Relaxed structures: ZrTiO4

Films of ZrTiO4 with (100) faces were cut to different thicknesses. Each has the bulk's composition, and bare surfaces. Indices refer to the conventional cell of the ordered crystal (Pmma). The in-plane lattice was held at the bulk's, and all atoms relaxed.

The (100) surface of ZrTiO4 (Pmma), 9.7 Å film, relaxed in PBEsol:
30
Lattice="3.8759 0 0 0 10.1372 0 0 0 20.7813" pbc="T T F"
O 1.938 1.873 6.058
O 0 9.473 6.436
Zr 0 1.297 6.471
O 0 3.527 6.489
O 1.938 5.711 6.596
Ti 1.938 3.93 6.715
Zr 0 8.826 8.332
O 0 0.935 8.394
Ti 1.938 6.259 8.401
O 0 6.636 8.438
O 1.938 8.213 8.38
O 1.938 4.15 8.488
Zr 0 1.388 10.391
O 1.938 1.93 10.391
O 0 3.555 10.391
Ti 1.938 3.932 10.391
O 1.938 5.826 10.391
O 0 9.408 10.391
O 1.938 4.15 12.294
O 0 6.636 12.343
O 0 0.935 12.387
Ti 1.938 6.259 12.38
O 1.938 8.213 12.401
Zr 0 8.826 12.449
Ti 1.938 3.93 14.066
O 1.938 5.711 14.185
Zr 0 1.297 14.311
O 0 3.527 14.292
O 0 9.473 14.346
O 1.938 1.873 14.724
